Computed properties of Ir2CoRh2Al5 (P4/mmm)

This crystal was built from Ir2CoNi2Al5 (P4/mmm; itself made from NiAl by substitution) by replacing Ni by Rh.

Method
Structure relaxed by LDA in the program VASP. Relaxed separately: the machine-learned potential MACE-MPA-0.

Computing times, on virtual CPUs of a shared server
Method | k-points | One run
LDA (VASP) | 11×11×2 | 2.8 min on 1 CPU
r2SCAN (VASP) | 11×11×2 | 6 min on 2 CPUs
MACE-MPA-0 | n/a | under 1 s on 1 CPU
One run is the wall time to compute the 10-atom cell from scratch, at fixed geometry with those k-points, plus any analysis of its bands, orbitals and charges, which differs between methods.

The density of states is a broadened average over interpolated bands, and can be 20% or more from the value at the Fermi level itself. The properties listed below are for a state with no moment on Co.

Structure
The crystal is tetragonal (P4/mmm). Its primitive cell in extended XYZ format, in Å:
10
Lattice="2.9429 0 0 0 2.9429 0 0 0 14.6102" pbc="T T T"
Al 1.471 1.471 13.285
Al 1.471 1.471 1.325
Al 1.471 1.471 4.281
Al 1.471 1.471 7.305
Al 1.471 1.471 10.329
Co 0 0 0
Rh 0 0 11.784
Rh 0 0 2.826
Ir 0 0 5.802
Ir 0 0 8.809

Properties
Formation energy (eV/atom): LDA gives −0.967, MACE-MPA-0 gives −0.935
Volume per atom (Å³): LDA gives 12.65, MACE-MPA-0 gives 13.23
Bulk modulus (GPa): MACE-MPA-0 gives 224
Density of states at E_F (states/eV per atom): LDA gives 0.27

It has no band gap in LDA, and the states at the Fermi level are mainly Co d and Rh d.

Stability
At 0 K, MACE-MPA-0 finds no imaginary vibration in a supercell of 40 atoms.